Relaxed structures: Ta2VW3

Films of Ta2VW3 with (110) faces were cut to different thicknesses. Each has the bulk's composition, and bare surfaces. The in-plane lattice was held at the bulk's, and all atoms relaxed.

The (110) surface of Ta2VW3 (P4/mmm), 4.5 Å film, relaxed in r2SCAN:
12
Lattice="9.5205 0 0 0 4.4967 0 0 0 15.2356" pbc="T T F"
Ta 3.155 2.248 6.51
Ta 6.366 2.248 6.51
W 1.509 0 6.624
W 4.76 0 6.583
W 8.012 0 6.624
V 0 2.248 6.659
V 0 0 8.577
W 1.509 2.248 8.611
W 8.012 2.248 8.611
Ta 3.155 0 8.726
Ta 6.366 0 8.726
W 4.76 2.248 8.653

The (110) surface of Ta2VW3 (P4/mmm), 4.5 Å film, relaxed in PBEsol:
12
Lattice="9.4644 0 0 0 4.4713 0 0 0 15.2356" pbc="T T F"
Ta 3.134 2.236 6.509
Ta 6.331 2.236 6.509
W 1.5 0 6.63
W 4.732 0 6.598
W 7.964 0 6.63
V 0 2.236 6.662
V 0 0 8.574
W 1.5 2.236 8.606
W 4.732 2.236 8.638
W 7.964 2.236 8.606
Ta 3.134 0 8.727
Ta 6.331 0 8.727

The (110) surface of Ta2VW3 (P4/mmm), 4.5 Å film, relaxed in r2SCAN+SOC:
12
Lattice="9.5212 0 0 0 4.4962 0 0 0 15.2356" pbc="T T F"
Ta 3.155 2.248 6.505
Ta 6.366 2.248 6.505
W 1.506 0 6.626
W 4.761 0 6.583
W 8.015 0 6.626
V 0 2.248 6.647
V 0 0 8.588
W 1.506 2.248 8.61
W 8.015 2.248 8.61
Ta 3.155 0 8.73
Ta 6.366 0 8.73
W 4.761 2.248 8.652

The (110) surface of Ta2VW3 (P4/mmm), 6.7 Å film, relaxed in r2SCAN:
18
Lattice="9.5205 0 0 0 4.4967 0 0 0 17.4712" pbc="T T F"
W 4.76 0 6.502
Ta 3.135 2.248 6.479
Ta 6.386 2.248 6.479
W 1.476 0 6.556
W 8.045 0 6.556
V 0 2.248 6.637
V 0 0 8.736
Ta 3.152 0 8.736
Ta 6.368 0 8.736
W 1.525 2.248 8.736
W 4.76 2.248 8.736
W 7.995 2.248 8.736
V 0 2.248 10.835
W 1.476 0 10.916
W 8.045 0 10.916
W 4.76 0 10.969
Ta 3.135 2.248 10.992
Ta 6.386 2.248 10.992

The (110) surface of Ta2VW3 (P4/mmm), 6.7 Å film, relaxed in PBEsol:
18
Lattice="9.4644 0 0 0 4.4713 0 0 0 17.4712" pbc="T T F"
W 4.732 0 6.52
Ta 3.115 2.236 6.487
Ta 6.349 2.236 6.487
W 1.467 0 6.571
W 7.997 0 6.571
V 0 2.236 6.651
V 0 0 8.736
Ta 3.132 0 8.736
Ta 6.332 0 8.736
W 1.517 2.236 8.736
W 4.732 2.236 8.736
W 7.947 2.236 8.736
V 0 2.236 10.821
W 1.467 0 10.9
W 7.997 0 10.9
W 4.732 0 10.951
Ta 3.115 2.236 10.984
Ta 6.349 2.236 10.984

The (110) surface of Ta2VW3 (P4/mmm), 6.7 Å film, relaxed in r2SCAN+SOC:
18
Lattice="9.5212 0 0 0 4.4962 0 0 0 17.4712" pbc="T T F"
W 4.761 0 6.505
Ta 3.135 2.248 6.483
Ta 6.386 2.248 6.483
W 1.476 0 6.559
W 8.045 0 6.559
V 0 2.248 6.639
V 0 0 8.736
Ta 3.153 0 8.736
Ta 6.369 0 8.736
W 1.526 2.248 8.736
W 4.761 2.248 8.736
W 7.996 2.248 8.736
V 0 2.248 10.832
W 1.476 0 10.912
W 8.045 0 10.912
W 4.761 0 10.966
Ta 3.135 2.248 10.989
Ta 6.386 2.248 10.989

The (110) surface of Ta2VW3 (P4/mmm), 8.9 Å film, relaxed in r2SCAN:
24
Lattice="9.5205 0 0 0 4.4967 0 0 0 19.7069" pbc="T T F"
W 4.76 0 6.498
Ta 3.139 2.248 6.48
Ta 6.381 2.248 6.48
W 1.47 0 6.574
W 8.051 0 6.574
V 0 2.248 6.685
V 0 0 8.747
Ta 3.149 0 8.713
Ta 6.372 0 8.713
W 1.518 2.248 8.735
W 4.76 2.248 8.7
W 8.003 2.248 8.735
W 1.518 0 10.972
W 4.76 0 11.007
W 8.003 0 10.972
V 0 2.248 10.96
Ta 3.149 2.248 10.994
Ta 6.372 2.248 10.994
V 0 0 13.022
W 1.47 2.248 13.132
W 8.051 2.248 13.132
Ta 3.139 0 13.226
Ta 6.381 0 13.226
W 4.76 2.248 13.209

The (110) surface of Ta2VW3 (P4/mmm), 8.9 Å film, relaxed in PBEsol:
24
Lattice="9.4644 0 0 0 4.4713 0 0 0 19.7069" pbc="T T F"
W 4.732 0 6.521
Ta 3.119 2.236 6.496
Ta 6.345 2.236 6.496
W 1.463 0 6.596
W 8.001 0 6.596
V 0 2.236 6.702
Ta 3.129 0 8.719
Ta 6.336 0 8.719
W 1.51 2.236 8.741
W 4.732 2.236 8.706
W 7.955 2.236 8.741
V 0 0 8.751
W 1.51 0 10.966
W 4.732 0 11.001
W 7.955 0 10.966
V 0 2.236 10.956
Ta 3.129 2.236 10.988
Ta 6.336 2.236 10.988
V 0 0 13.004
W 1.463 2.236 13.111
W 8.001 2.236 13.111
Ta 3.119 0 13.211
Ta 6.345 0 13.211
W 4.732 2.236 13.186

The (110) surface of Ta2VW3 (P4/mmm), 8.9 Å film, relaxed in r2SCAN+SOC:
24
Lattice="9.5212 0 0 0 4.4962 0 0 0 19.7069" pbc="T T F"
W 4.761 0 6.499
Ta 3.139 2.248 6.485
Ta 6.382 2.248 6.485
W 1.469 0 6.578
W 8.052 0 6.578
V 0 2.248 6.683
V 0 0 8.749
Ta 3.15 0 8.715
Ta 6.371 0 8.715
W 1.517 2.248 8.737
W 4.761 2.248 8.702
W 8.004 2.248 8.737
W 1.517 0 10.97
W 4.761 0 11.005
W 8.004 0 10.97
V 0 2.248 10.958
Ta 3.15 2.248 10.992
Ta 6.371 2.248 10.992
V 0 0 13.024
W 1.469 2.248 13.128
W 8.052 2.248 13.128
Ta 3.139 0 13.222
Ta 6.382 0 13.222
W 4.761 2.248 13.208
